Crystal record: TiBi2 (Pnma)

TiBi2 was derived from HfAs2 (Pnma) by replacing As by Bi, then replacing Hf by Ti.

How was it computed?
Structure relaxed by r2SCAN in the program VASP. Also run on that structure: BEEF-vdW (VASP). Relaxed separately: PBEsol (GPAW) and the machine-learned potential PET-OMat-S.

Computing times, on virtual CPUs of a shared Intel Xeon server
Method | k-points | One run
r2SCAN (VASP) | 5×8×4 | not given
PBEsol (GPAW) | 5×8×4 | 3.1 min on 8 CPUs
BEEF-vdW (VASP) | 5×8×4 | not given
PET-OMat-S | n/a | under 1 s on 1 CPU
One run is the wall time to compute the 12-atom cell from scratch, at fixed geometry with those k-points, plus any analysis of its bands, orbitals and charges, which differs between methods.

BEEF-vdW is a GGA with nonlocal correlation for dispersion forces, fitted with surface chemistry in mind. The density of states is a broadened average over interpolated bands, and can be 20% or more from the value at the Fermi level itself.

What does the calculation predict?
Method | Formation energy (eV/atom) | Volume per atom (Å³) | Bulk modulus (GPa) | Density of states within 0.4 eV of E_F (states/eV per atom)
r2SCAN | −0.060 | 24.84 | n/a | 0.57
PBEsol | −0.128 | 23.95 | n/a | 0.64
PET-OMat-S | −0.018 | 25.37 | 65 | n/a
BEEF-vdW | n/a | n/a | n/a | 0.68

It has no band gap in r2SCAN, and the states at the Fermi level are mainly Ti d.

What is known of its stability?
At 0 K, PET-OMat-S finds no imaginary vibration in a supercell of 24 atoms.

Where are the atoms?
The crystal is orthorhombic (Pnma). Its primitive cell in extended XYZ format, in Å:
12
Lattice="7.6765 0 0 0 4.0388 0 0 0 9.6151" pbc="T T T"
Bi 4.208 1.01 3.292
Bi 3.468 3.029 6.323
Bi 7.307 3.029 8.099
Bi 0.37 1.01 1.516
Bi 4.93 1.01 9.145
Bi 2.747 3.029 0.47
Bi 6.585 3.029 4.337
Bi 1.092 1.01 5.278
Ti 5.747 1.01 6.339
Ti 1.93 3.029 3.276
Ti 5.768 3.029 1.532
Ti 1.908 1.01 8.083